Relaxed structures: Ba2ZnSi2O7

The amount of Rb in Ba2ZnSi2O7 was varied, by putting it in place of one Ba atom in cells of 48 and 24 atoms. In each cell the atoms and the lattice relaxed.

Ba2ZnSi2O7 (C2/c), relaxed in r2SCAN:
{"group": "C2/c", "cell": {"a": 8.439, "b": 10.741, "c": 8.448, "beta": 111.08}, "sites": [["Ba", "8f", 0.2263, 0.0423, 0.9738], ["O", "4e", 0, 0.3333, 0.75], ["O", "8f", 0.0285, 0.3524, 0.4555], ["O", "8f", 0.1093, 0.1323, 0.6322], ["O", "8f", 0.199, 0.1573, 0.2649], ["Si", "8f", 0.1141, 0.2817, 0.6371], ["Zn", "4e", 0, 0.2585, 0.25]]}

Ba2ZnSi2O7 (C2/c), relaxed in PBEsol:
{"group": "C2/c", "cell": {"a": 8.411, "b": 10.666, "c": 8.422, "beta": 111.26}, "sites": [["Ba", "8f", 0.2265, 0.0418, 0.9743], ["O", "4e", 0, 0.3359, 0.75], ["O", "8f", 0.0276, 0.3544, 0.4542], ["O", "8f", 0.1087, 0.1308, 0.6327], ["O", "8f", 0.1977, 0.1554, 0.2639], ["Si", "8f", 0.1142, 0.2819, 0.6369], ["Zn", "4e", 0, 0.2585, 0.25]]}

Ba2ZnSi2O7 (C2/c), relaxed in r2SCAN+rVV10:
{"group": "C2/c", "cell": {"a": 8.408, "b": 10.68, "c": 8.419, "beta": 111.27}, "sites": [["Ba", "8f", 0.2258, 0.0432, 0.9732], ["O", "4e", 0, 0.3342, 0.75], ["O", "8f", 0.0285, 0.354, 0.4551], ["O", "8f", 0.1098, 0.1323, 0.632], ["O", "8f", 0.1978, 0.1563, 0.2634], ["Si", "8f", 0.1146, 0.2824, 0.6372], ["Zn", "4e", 0, 0.259, 0.25]]}

Ba2ZnSi2O7 (C2/c), relaxed in PBEsol0:
{"group": "C2/c", "cell": {"a": 8.369, "b": 10.635, "c": 8.382, "beta": 111.11}, "sites": [["Ba", "8f", 0.2263, 0.0419, 0.9741], ["O", "4e", 0, 0.3345, 0.75], ["O", "8f", 0.0283, 0.3533, 0.4549], ["O", "8f", 0.1089, 0.1319, 0.6324], ["O", "8f", 0.1984, 0.1564, 0.2649], ["Si", "8f", 0.1141, 0.2821, 0.637], ["Zn", "4e", 0, 0.2585, 0.25]]}

Rb substituting for Ba in Ba2ZnSi2O7 (C2/c), 12.5% Rb, spin-polarized, relaxed in r2SCAN:
48
Lattice="-8.466 -0.0129 -0.0297 1.1765 -5.3897 7.9138 1.1929 5.3862 7.909" pbc="T T T"
O -2.018 -1.39 2.932
O -5.366 -1.603 3.584
Ba 0.463 -0.451 3.787
Ba -3.513 0.456 4.176
O -6.155 1.605 4.303
O -1.038 1.441 4.83
Si -5.209 -2.388 5.005
Si -1.002 3.029 4.988
O -3.935 -1.746 5.798
O 0.272 3.651 5.801
O -6.523 -1.848 5.888
Zn -6.525 2.608 5.923
O -2.324 3.57 5.862
Zn -2.301 -2.795 5.967
O -0.63 -1.822 6.043
O -4.909 3.737 6.019
O -3.697 1.431 6.744
Si 0.665 -2.423 6.821
Si -3.632 3.024 6.754
O 0.695 -4.03 6.858
O -2.688 -3.819 7.571
O -6.83 1.647 7.562
Ba -5.287 -4.936 7.694
Rb -1.051 0.505 7.689
Ba -5.005 -0.442 8.075
Ba -0.809 4.886 8.115
O -3.422 3.747 8.207
O 0.874 -1.709 8.262
Si -2.533 -3.057 9.011
O -2.617 -1.467 8.993
Si -6.704 2.377 9.004
O -6.734 3.986 8.962
O -1.227 -3.692 9.758
O -5.415 1.719 9.77
O -3.826 -3.656 9.904
Zn 0.404 -2.615 9.9
Zn -3.787 2.798 9.861
O -6.415 -3.69 10.002
O 0.484 1.85 9.962
O -2.155 1.765 10.07
Si -5.125 -3.047 10.771
O -5.091 -1.444 10.799
Si -0.849 2.392 10.802
O 0.044 -1.55 11.486
Ba -2.577 -0.453 11.585
Ba -6.549 0.433 12.031
O -0.702 1.626 12.242
O -4.044 1.397 12.864

Rb substituting for Ba in Ba2ZnSi2O7 (C2/c), 12.5% Rb, spin-polarized, relaxed in PBEsol:
48
Lattice="-8.4414 -0.0136 -0.0142 1.1581 -5.3494 7.8814 1.1754 5.348 7.8777" pbc="T T T"
O -2.011 -1.364 2.921
O -5.357 -1.569 3.567
Ba 0.452 -0.446 3.773
Ba -3.51 0.447 4.163
O -6.144 1.571 4.314
O -1.055 1.415 4.81
Si -5.2 -2.366 4.991
Si -1.011 3.01 4.964
O -3.925 -1.711 5.788
O -2.336 3.572 5.833
O 0.262 3.642 5.788
O -6.514 -1.805 5.871
Zn -6.521 2.59 5.916
Zn -2.303 -2.776 5.951
O -0.644 -1.79 6.008
O -4.921 3.732 6.004
O -3.697 1.405 6.718
Si -3.638 3.006 6.735
O 0.69 -4.017 6.825
Si 0.652 -2.401 6.792
O -2.705 -3.809 7.541
O -6.826 1.613 7.541
Ba -5.29 -4.903 7.68
Rb -1.065 0.49 7.667
Ba -5.007 -0.434 8.048
Ba -0.819 4.864 8.081
O 0.876 -1.677 8.235
O -3.416 3.741 8.189
O -6.738 3.974 8.942
Si -2.547 -3.036 8.984
O -2.643 -1.439 8.975
Si -6.696 2.358 8.985
O -1.232 -3.681 9.727
O -5.402 1.688 9.749
Zn -3.787 2.781 9.829
O -3.832 -3.659 9.881
Zn 0.387 -2.592 9.856
O 0.475 1.813 9.938
O -6.422 -3.685 9.972
O -2.17 1.732 10.029
Si -5.133 -3.028 10.746
O -5.092 -1.418 10.77
Si -0.864 2.371 10.77
O 0.02 -1.516 11.427
Ba -2.595 -0.441 11.553
Ba -6.55 0.427 11.997
O -0.72 1.589 12.209
O -4.062 1.373 12.825

Rb substituting for Ba in Ba2ZnSi2O7 (C2/c), 12.5% Rb, spin-polarized, relaxed in r2SCAN+rVV10:
48
Lattice="-8.4343 -0.0126 -0.0126 1.1564 -5.3582 7.8718 1.1724 5.3537 7.8663" pbc="T T T"
O -2.023 -1.383 2.918
O -5.357 -1.576 3.574
Ba 0.454 -0.456 3.757
Ba -3.507 0.46 4.165
O -6.141 1.577 4.294
O -1.034 1.434 4.809
Si -5.197 -2.363 4.992
Si -1.001 3.02 4.968
O -3.926 -1.722 5.786
O -2.321 3.558 5.843
O 0.271 3.644 5.78
Zn -2.305 -2.782 5.942
O -6.51 -1.825 5.876
Zn -6.509 2.585 5.906
O -0.647 -1.795 6.003
O -4.905 3.723 5.985
O -3.696 1.422 6.726
Si -3.632 3.014 6.731
O 0.67 -4.001 6.827
Si 0.644 -2.395 6.787
O -2.688 -3.815 7.532
O -6.821 1.612 7.531
Rb -1.071 0.511 7.648
Ba -5.285 -4.901 7.66
Ba -4.999 -0.447 8.049
Ba -0.82 4.847 8.077
O 0.846 -1.674 8.225
O -3.428 3.745 8.179
O -2.613 -1.46 8.948
O -6.724 3.956 8.923
Si -2.536 -3.05 8.969
Si -6.697 2.349 8.968
O -1.236 -3.685 9.723
O -5.413 1.693 9.742
Zn -3.798 2.786 9.819
O -6.417 -3.676 9.95
O -3.831 -3.645 9.857
Zn 0.38 -2.594 9.852
O 0.456 1.825 9.905
O -2.178 1.737 10.016
Si -5.13 -3.037 10.724
Si -0.873 2.367 10.745
O -5.095 -1.436 10.754
O 0.02 -1.525 11.427
Ba -2.594 -0.461 11.533
Ba -6.543 0.438 11.988
O -0.721 1.603 12.185
O -4.051 1.39 12.81

Rb substituting for Ba in Ba2ZnSi2O7 (C2/c), 12.5% Rb, spin-polarized, relaxed in HSE06:
48
Lattice="-8.4704 -0.0274 0.0057 1.1348 -5.4288 7.9116 1.1694 5.4386 7.9131" pbc="T T T"
O -2.001 -1.384 2.94
O -5.401 -1.606 3.596
Ba 0.464 -0.37 3.719
Ba -3.537 0.449 4.184
O -6.203 1.621 4.317
O -1.061 1.484 4.804
Si -5.264 -2.402 5.003
Si -1.029 3.071 4.978
O -6.637 -1.913 5.845
O -4.034 -1.725 5.836
O -2.362 3.595 5.843
O 0.235 3.7 5.794
Zn -2.473 -2.869 6.013
Zn -6.561 2.621 5.965
O -4.937 3.769 6.056
O -0.729 -1.853 6.204
O -3.714 1.451 6.742
O 0.686 -4.101 6.833
Si 0.661 -2.518 6.804
Si -3.652 3.046 6.76
O -2.777 -3.89 7.608
O -6.866 1.648 7.617
Ba -5.303 -5.059 7.737
Rb -1.091 0.578 7.745
Ba -5.012 -0.381 8.091
Ba -0.841 4.919 8.119
O 0.744 -1.721 8.207
O -3.408 3.749 8.216
Si -2.591 -3.104 9.033
O -2.662 -1.514 8.995
O -6.745 3.992 9.017
Si -6.716 2.382 9.053
O -1.274 -3.755 9.74
O -5.423 1.706 9.794
Zn 0.327 -2.655 9.925
Zn -3.792 2.808 9.892
O -6.454 -3.69 9.983
O -3.863 -3.69 9.953
O 0.479 1.889 9.998
O -2.149 1.775 10.189
Si -5.174 -3.062 10.787
O -5.12 -1.461 10.802
Si -0.834 2.451 10.855
O -0.022 -1.534 11.477
Ba -2.627 -0.44 11.596
Ba -6.573 0.379 12.045
O -0.608 1.758 12.328
O -4.064 1.437 12.89

Rb substituting for Ba in Ba2ZnSi2O7 (C2/c), 25% Rb, spin-polarized, relaxed in r2SCAN:
24
Lattice="4.2226 -5.3942 0.022 4.2619 5.4252 0.0179 -3.0456 -0.0141 7.921" pbc="T T T"
Ba 6.516 -0.452 0.23
O 3.929 -1.737 0.334
O 4.712 3.995 1.146
Si 4.801 2.399 1.172
O 6.113 1.765 1.916
Zn 3.478 -2.586 2.009
O 3.534 1.818 2.1
O 0.897 1.789 2.201
Si 2.212 2.411 2.927
O 2.244 4.014 2.951
O 3.116 -1.546 3.608
Ba 0.474 -0.436 3.731
Ba 4.987 0.468 4.209
O 2.343 1.671 4.382
O 3.195 -3.964 4.851
Si 3.234 -2.378 5.013
O 4.5 -1.765 5.846
O 1.903 -1.852 5.88
Zn 1.94 2.629 6.012
O -0.67 -1.771 6.059
O 0.562 -4.021 6.783
Si 0.631 -2.423 6.797
O 1.651 1.656 7.642
Rb -1.036 0.519 7.73

Rb substituting for Ba in Ba2ZnSi2O7 (C2/c), 25% Rb, spin-polarized, relaxed in PBEsol:
24
Lattice="4.2119 -5.3612 0.0146 4.2465 5.3883 0.0037 -3.0563 -0.0176 7.8978" pbc="T T T"
Ba 6.501 -0.438 0.205
O 3.941 -1.707 0.329
O 4.676 3.98 1.145
Si 4.779 2.378 1.161
O 6.101 1.733 1.898
Zn 3.47 -2.566 1.983
O 3.522 1.772 2.095
O 0.877 1.748 2.186
Si 2.194 2.383 2.916
O 2.229 3.995 2.932
O 3.098 -1.52 3.571
Ba 0.455 -0.434 3.728
Ba 4.961 0.455 4.18
O 2.322 1.627 4.371
O 3.162 -3.958 4.821
Si 3.213 -2.364 4.98
O 1.884 -1.814 5.844
O 4.482 -1.742 5.819
O -0.687 -1.731 6.024
Zn 1.927 2.611 5.987
O 0.545 -4.011 6.744
Si 0.611 -2.405 6.764
O 1.623 1.622 7.603
Rb -1.061 0.5 7.708

Rb substituting for Ba in Ba2ZnSi2O7 (C2/c), 25% Rb, spin-polarized, relaxed in r2SCAN+rVV10:
24
Lattice="4.2079 -5.3559 0.0144 4.2452 5.3851 0.0093 -3.0493 -0.0142 7.8871" pbc="T T T"
Ba 6.492 -0.459 0.22
O 3.905 -1.694 0.334
O 4.7 3.963 1.124
Si 4.782 2.368 1.153
O 6.089 1.736 1.906
Zn 3.457 -2.561 1.993
O 3.512 1.789 2.074
O 0.879 1.763 2.174
Si 2.193 2.381 2.902
O 2.225 3.984 2.928
O 3.094 -1.52 3.585
Ba 0.464 -0.443 3.711
Ba 4.963 0.47 4.185
O 2.326 1.639 4.354
O 3.181 -3.938 4.828
Si 3.218 -2.353 4.987
O 4.485 -1.74 5.816
O 1.894 -1.824 5.859
O -0.679 -1.744 6.014
Zn 1.926 2.603 5.975
O 0.546 -3.988 6.76
Si 0.615 -2.391 6.767
O 1.633 1.621 7.592
Rb -1.053 0.521 7.687
